Relaxed structures: Ti3Rh5

Shear strain was applied to Ti3Rh5 between [100] and [001]. The strain is the decrease of the right angle between them, in hundredths of a radian. Only the atoms relaxed in the strained cells.

Ti3Rh5 (Pbam), relaxed in r2SCAN (VASP):
{"group": "Pbam", "cell": {"a": 5.374, "b": 10.424, "c": 4.111}, "sites": [["Rh", "2c", 0, 0.5, 0], ["Rh", "4g", 0.1072, 0.2352, 0], ["Rh", "4h", 0.1861, 0.893, 0.5], ["Ti", "2a", 0, 0, 0], ["Ti", "4h", 0.1595, 0.6437, 0.5]]}

Ti3Rh5 (Pbam), +1.12% shear strain between [100] and [001], relaxed in r2SCAN (VASP):
{"group": "P2_1/c", "cell": {"a": 4.112, "b": 10.423, "c": 5.374, "beta": 90.64}, "sites": [["Rh", "2c", 0, 0, 0.5], ["Rh", "4e", 0.0001, 0.7352, 0.3926], ["Rh", "4e", 0.4997, 0.107, 0.814], ["Ti", "2a", 0, 0, 0], ["Ti", "4e", 0.499, 0.6437, 0.1595]]}

Ti3Rh5 (Pbam), +1.12% shear strain between [100] and [001], relaxed in PBE (VASP):
{"group": "P2_1/c", "cell": {"a": 4.121, "b": 10.5, "c": 5.408, "beta": 90.64}, "sites": [["Rh", "2c", 0, 0, 0.5], ["Rh", "4e", 0.0001, 0.7364, 0.3979], ["Rh", "4e", 0.4996, 0.1072, 0.8132], ["Ti", "2a", 0, 0, 0], ["Ti", "4e", 0.499, 0.6437, 0.1612]]}

Ti3Rh5 (Pbam), +2.25% shear strain between [100] and [001], relaxed in r2SCAN (VASP):
{"group": "P2_1/c", "cell": {"a": 4.112, "b": 10.423, "c": 5.375, "beta": 91.29}, "sites": [["Rh", "2c", 0, 0, 0.5], ["Rh", "4e", 0.0002, 0.7351, 0.3921], ["Rh", "4e", 0.4994, 0.107, 0.8142], ["Ti", "2a", 0, 0, 0], ["Ti", "4e", 0.4979, 0.6437, 0.1593]]}

Ti3Rh5 (Pbam), +2.25% shear strain between [100] and [001], relaxed in PBE (VASP):
{"group": "P2_1/c", "cell": {"a": 4.121, "b": 10.5, "c": 5.408, "beta": 91.29}, "sites": [["Rh", "2c", 0, 0, 0.5], ["Rh", "4e", 0.0003, 0.7364, 0.3974], ["Rh", "4e", 0.4993, 0.1071, 0.8134], ["Ti", "2a", 0, 0, 0], ["Ti", "4e", 0.4981, 0.6437, 0.1611]]}

Ti3Rh5 (Pbam), +3.38% shear strain between [100] and [001], relaxed in r2SCAN (VASP):
{"group": "P2_1/c", "cell": {"a": 4.113, "b": 10.423, "c": 5.375, "beta": 91.94}, "sites": [["Rh", "2c", 0, 0, 0.5], ["Rh", "4e", 0.0004, 0.7351, 0.3912], ["Rh", "4e", 0.499, 0.107, 0.8146], ["Ti", "2a", 0, 0, 0], ["Ti", "4e", 0.4969, 0.6436, 0.159]]}

Ti3Rh5 (Pbam), +3.38% shear strain between [100] and [001], relaxed in PBE (VASP):
{"group": "P2_1/c", "cell": {"a": 4.122, "b": 10.5, "c": 5.408, "beta": 91.94}, "sites": [["Rh", "2c", 0, 0, 0.5], ["Rh", "4e", 0.0004, 0.7363, 0.3966], ["Rh", "4e", 0.4989, 0.1071, 0.8138], ["Ti", "2a", 0, 0, 0], ["Ti", "4e", 0.4971, 0.6437, 0.1608]]}
